Relaxed structures: PdBiSb

Films of PdBiSb with (001) faces were cut to different thicknesses. Each has the bulk's composition, and bare surfaces. Indices refer to the conventional cell of the ordered crystal (P-1). The in-plane lattice was held at the bulk's, and all atoms relaxed.

The (001) surface of PdBiSb (P-1), 6.3 Å film, relaxed in PBE (VASP):
6
Lattice="5.5884 -0.0016 0 -0.0117 4.2289 0 0 0 17.5944" pbc="T T F"
Bi 0.963 2.117 6.635
Sb 4.319 4.226 7.584
Pd 1.717 0.006 8.453
Pd 5.242 2.113 9.141
Sb 2.628 2.122 10.01
Bi 0.407 0.003 10.959

The (001) surface of PdBiSb (P-1), 19.0 Å film, relaxed in PBE (VASP):
18
Lattice="5.5884 -0.0016 0 -0.0117 4.2289 0 0 0 30.2369" pbc="T T F"
Bi 0.986 2.12 6.612
Sb 4.295 -0.001 7.577
Pd 1.611 0.007 8.458
Pd 5.28 2.116 9.14
Sb 2.62 2.123 9.835
Bi 5.564 0.003 11.08
Bi 2.735 0.01 12.818
Sb 0.082 2.119 14.053
Pd 2.983 2.125 14.776
Pd 1.141 0.006 15.461
Sb 4.042 0.012 16.184
Bi 1.39 2.122 17.418
Bi 4.149 2.127 19.157
Sb 1.504 0.008 20.402
Pd 4.433 0.014 21.097
Pd 2.513 2.124 21.779
Sb 5.418 2.131 22.66
Bi 3.138 0.012 23.625
